Relaxed structures: InGaSSe

In a sheet of InGaSSe, one Se atom in 9 was replaced by As or Te. All runs used one cell of 36 atoms, in which the atoms and the in-plane lattice relaxed.

As substituting for Se in a sheet of InGaSSe, 1 in 9, relaxed in PBE (GPAW):
36
Lattice="11.474 0 0 -5.737 9.9368 0 0 0 18.0311" pbc="T T F"
As 0 0 6.258
Se -1.905 3.317 6.496
Se 1.905 3.317 6.496
Se 5.737 3.312 6.483
Se -3.817 6.628 6.496
Se 0 6.625 6.495
Se 3.817 6.628 6.496
Se -1.912 9.928 6.496
Se 1.912 9.928 6.496
In 0 2.091 7.878
In 3.824 2.208 7.902
In 7.65 2.208 7.902
In -1.905 5.525 7.926
In 1.905 5.525 7.926
In 5.737 5.522 7.902
In 0 8.824 7.926
In -3.926 8.891 7.878
In 3.926 8.891 7.878
Ga 0 2.203 10.525
Ga 3.825 2.208 10.547
Ga 7.649 2.208 10.547
Ga 5.737 5.52 10.547
Ga -3.829 8.835 10.525
Ga 3.829 8.835 10.525
Ga -1.915 5.519 10.566
Ga 1.915 5.519 10.566
Ga 0 8.836 10.566
S 0 0 11.565
S 3.823 0.003 11.56
S 7.651 0.003 11.56
S 1.914 3.309 11.56
S 5.737 3.312 11.557
S 9.56 3.309 11.56
S 0 6.625 11.575
S 3.828 6.624 11.56
S 7.646 6.624 11.56

Te substituting for Se in a sheet of InGaSSe, 1 in 9, relaxed in PBE (GPAW):
36
Lattice="11.5896 0 0 -5.7948 10.0369 0 0 0 18.0311" pbc="T T F"
Te 0 0 6.2
Se 5.795 3.346 6.513
Se -1.944 3.37 6.523
Se 1.944 3.37 6.523
Se -3.848 6.668 6.523
Se 0 6.691 6.526
Se 3.848 6.668 6.523
Se -1.904 10.036 6.523
Se 1.904 10.036 6.523
In 0 2.241 7.879
In 3.866 2.232 7.903
In 7.724 2.232 7.903
In -1.924 5.581 7.925
In 1.924 5.581 7.925
In 5.795 5.573 7.903
In -3.854 8.917 7.879
In 0 8.913 7.925
In 3.854 8.917 7.879
Ga 0 2.226 10.529
Ga 3.865 2.232 10.545
Ga 7.724 2.232 10.545
Ga 5.795 5.574 10.545
Ga -3.867 8.924 10.529
Ga 3.867 8.924 10.529
Ga -1.926 5.579 10.563
Ga 1.926 5.579 10.563
Ga 0 8.915 10.563
S 0 0 11.53
S -1.927 3.34 11.539
S 1.927 3.34 11.539
S 5.795 3.346 11.548
S -3.866 6.698 11.539
S 3.866 6.698 11.539
S -1.939 10.036 11.539
S 1.939 10.036 11.539
S 0 6.691 11.572
